Relaxed structures: BaSrTl2I6

A uniaxial stress strained BaSrTl2I6 along [0001]. Positive strain is tensile. The atoms and the rest of the lattice relaxed, so that the only stress is the imposed one.

BaSrTl2I6 (R3), relaxed in PBEsol (VASP):
{"group": "R3", "cell": {"a": 8.612, "c": 22.183}, "sites": [["Ba", "3a", 0, 0, 0.7988], ["I", "9b", 0.0076, 0.7136, 0.3979], ["I", "9b", 0.0166, 0.3781, 0.5652], ["Sr", "3a", 0, 0, 0.3026], ["Tl", "3a", 0, 0, 0.0004], ["Tl", "3a", 0, 0, 0.5046]]}

BaSrTl2I6 (R3), relaxed in PBEsol+D3 (GPAW) (doubtful: it relaxed to a cell whose proportions differ from the given one's by over 8%):
{"group": "R3", "cell": {"a": 8.678, "c": 20.659}, "sites": [["Ba", "3a", 0, 0, 0.7869], ["I", "9b", 0.0204, 0.3864, 0.5619], ["I", "9b", 0.0525, 0.6709, 0.0677], ["Sr", "3a", 0, 0, 0.298], ["Tl", "3a", 0, 0, 0.0054], ["Tl", "3a", 0, 0, 0.5165]]}

BaSrTl2I6 (R3), relaxed in SCAN (VASP):
{"group": "R3", "cell": {"a": 8.713, "c": 22.669}, "sites": [["Ba", "3a", 0, 0, 0.8008], ["I", "9b", 0.0114, 0.7131, 0.3971], ["I", "9b", 0.0116, 0.3765, 0.565], ["Sr", "3a", 0, 0, 0.304], ["Tl", "3a", 0, 0, 0.0002], ["Tl", "3a", 0, 0, 0.5042]]}

BaSrTl2I6 (R3), relaxed in mBEEF (VASP):
{"group": "R3", "cell": {"a": 8.804, "c": 23.198}, "sites": [["Ba", "3a", 0, 0, 0.8024], ["I", "9b", 0.0093, 0.3769, 0.5649], ["I", "9b", 0.0207, 0.7161, 0.3957], ["Sr", "3a", 0, 0, 0.3043], ["Tl", "3a", 0, 0, 0.0024], ["Tl", "3a", 0, 0, 0.5046]]}

BaSrTl2I6 (R3), +1.5% uniaxial strain along [0001], relaxed in r2SCAN (VASP):
{"group": "R3", "cell": {"a": 8.7, "c": 23.093}, "sites": [["Ba", "3a", 0, 0, 0.8022], ["I", "9b", 0.0109, 0.3767, 0.5653], ["I", "9b", 0.0154, 0.7145, 0.3966], ["Sr", "3a", 0, 0, 0.3047], ["Tl", "3a", 0, 0, 0.0001], ["Tl", "3a", 0, 0, 0.5032]]}

BaSrTl2I6 (R3), +1.5% uniaxial strain along [0001], relaxed in PBEsol (VASP):
{"group": "R3", "cell": {"a": 8.565, "c": 22.512}, "sites": [["Ba", "3a", 0, 0, 0.1998], ["I", "9b", 0.0435, 0.3488, 0.768], ["I", "9b", 0.0459, 0.6749, 0.2689], ["Sr", "3a", 0, 0, 0.6964], ["Tl", "3a", 0, 0, 0.0007], ["Tl", "3a", 0, 0, 0.4968]]}

BaSrTl2I6 (R3), +1.5% uniaxial strain along [0001], relaxed in PBEsol+D3 (GPAW) (doubtful: it relaxed to a cell whose proportions differ from the given one's by over 8%):
{"group": "R3", "cell": {"a": 8.641, "c": 20.95}, "sites": [["Ba", "3a", 0, 0, 0.7884], ["I", "9b", 0.0188, 0.3858, 0.5619], ["I", "9b", 0.0516, 0.6715, 0.0677], ["Sr", "3a", 0, 0, 0.2993], ["Tl", "3a", 0, 0, 0.0039], ["Tl", "3a", 0, 0, 0.5151]]}

BaSrTl2I6 (R3), +3% uniaxial strain along [0001], relaxed in r2SCAN (VASP):
{"group": "R3", "cell": {"a": 8.65, "c": 23.434}, "sites": [["Ba", "3a", 0, 0, 0.1966], ["I", "9b", 0.0419, 0.3433, 0.7678], ["I", "9b", 0.0469, 0.683, 0.2703], ["Sr", "3a", 0, 0, 0.6945], ["Tl", "3a", 0, 0, 0.0009], ["Tl", "3a", 0, 0, 0.4982]]}

BaSrTl2I6 (R3), +3% uniaxial strain along [0001], relaxed in PBEsol (VASP):
{"group": "R3", "cell": {"a": 8.517, "c": 22.845}, "sites": [["Ba", "3a", 0, 0, 0.1986], ["I", "9b", 0.0424, 0.3475, 0.7678], ["I", "9b", 0.0448, 0.6751, 0.269], ["Sr", "3a", 0, 0, 0.6955], ["Tl", "3a", 0, 0, 0.0018], ["Tl", "3a", 0, 0, 0.498]]}

BaSrTl2I6 (R3), +3% uniaxial strain along [0001], relaxed in PBEsol+D3 (GPAW) (doubtful: it relaxed to a cell whose proportions differ from the given one's by over 8%):
{"group": "R3", "cell": {"a": 8.598, "c": 21.259}, "sites": [["Ba", "3a", 0, 0, 0.2101], ["I", "9b", 0.0061, 0.7174, 0.5989], ["I", "9b", 0.0517, 0.3497, 0.7715], ["Sr", "3a", 0, 0, 0.699], ["Tl", "3a", 0, 0, 0.4861], ["Tl", "3a", 0, 0, 0.9981]]}

BaSrTl2I6 (R3), +4.5% uniaxial strain along [0001], relaxed in r2SCAN (VASP):
{"group": "R3", "cell": {"a": 8.598, "c": 23.775}, "sites": [["Ba", "3a", 0, 0, 0.8046], ["I", "9b", 0.0089, 0.3738, 0.5658], ["I", "9b", 0.017, 0.7126, 0.3963], ["Sr", "3a", 0, 0, 0.3063], ["Tl", "3a", 0, 0, 0.5005], ["Tl", "3a", 0, 0, 0.9981]]}

BaSrTl2I6 (R3), +4.5% uniaxial strain along [0001], relaxed in PBEsol (VASP):
{"group": "R3", "cell": {"a": 8.468, "c": 23.177}, "sites": [["Ba", "3a", 0, 0, 0.8027], ["I", "9b", 0.0095, 0.7105, 0.3974], ["I", "9b", 0.013, 0.3741, 0.5658], ["Sr", "3a", 0, 0, 0.3054], ["Tl", "3a", 0, 0, 0.5007], ["Tl", "3a", 0, 0, 0.9973]]}

BaSrTl2I6 (R3), +4.5% uniaxial strain along [0001], relaxed in PBEsol+D3 (GPAW) (doubtful: it relaxed to a cell whose proportions differ from the given one's by over 8%):
{"group": "R3", "cell": {"a": 8.553, "c": 21.569}, "sites": [["Ba", "3a", 0, 0, 0.7913], ["I", "9b", 0.0133, 0.3844, 0.5615], ["I", "9b", 0.0501, 0.6748, 0.0681], ["Sr", "3a", 0, 0, 0.3028], ["Tl", "3a", 0, 0, 0.5129], ["Tl", "3a", 0, 0, 0.9999]]}

BaSrTl2I6 (R3), +4.5% uniaxial strain along [0001], relaxed in SCAN (VASP):
{"group": "R3", "cell": {"a": 8.566, "c": 23.687}, "sites": [["Ba", "3a", 0, 0, 0.1954], ["I", "9b", 0.039, 0.3427, 0.7674], ["I", "9b", 0.0447, 0.682, 0.2704], ["Sr", "3a", 0, 0, 0.6938], ["Tl", "3a", 0, 0, 0.002], ["Tl", "3a", 0, 0, 0.4999]]}

BaSrTl2I6 (R3), +4.5% uniaxial strain along [0001], relaxed in mBEEF (VASP):
{"group": "R3", "cell": {"a": 8.657, "c": 24.238}, "sites": [["Ba", "3a", 0, 0, 0.1947], ["I", "9b", 0.0403, 0.3404, 0.7678], ["I", "9b", 0.0473, 0.6893, 0.2712], ["Sr", "3a", 0, 0, 0.6935], ["Tl", "3a", 0, 0, 0.0004], ["Tl", "3a", 0, 0, 0.499]]}

BaSrTl2I6 (R3), +4.5% uniaxial strain along [0001], other dimensions held, relaxed in r2SCAN (VASP):
{"group": "R3", "cell": {"a": 8.749, "c": 23.775}, "sites": [["Ba", "3a", 0, 0, 0.1962], ["I", "9b", 0.0464, 0.3448, 0.7673], ["I", "9b", 0.0518, 0.6879, 0.2705], ["Sr", "3a", 0, 0, 0.6946], ["Tl", "3a", 0, 0, 0.0009], ["Tl", "3a", 0, 0, 0.4994]]}

BaSrTl2I6 (R3), +4.5% uniaxial strain along [0001], other dimensions held, relaxed in PBEsol (VASP):
{"group": "R3", "cell": {"a": 8.612, "c": 23.177}, "sites": [["Ba", "3a", 0, 0, 0.1976], ["I", "9b", 0.0457, 0.349, 0.7672], ["I", "9b", 0.0496, 0.6812, 0.2695], ["Sr", "3a", 0, 0, 0.6955], ["Tl", "3a", 0, 0, 0.0016], ["Tl", "3a", 0, 0, 0.4995]]}

BaSrTl2I6 (R3), +4.5% uniaxial strain along [0001], other dimensions held, relaxed in PBEsol+D3 (GPAW) (doubtful: it relaxed to a cell whose proportions differ from the given one's by over 8%):
{"group": "R3", "cell": {"a": 8.68, "c": 21.569}, "sites": [["Ba", "3a", 0, 0, 0.2067], ["I", "9b", 0.0487, 0.6693, 0.2675], ["I", "9b", 0.0505, 0.3509, 0.7699], ["Sr", "3a", 0, 0, 0.6994], ["Tl", "3a", 0, 0, 0.4895], ["Tl", "3a", 0, 0, 0.9967]]}
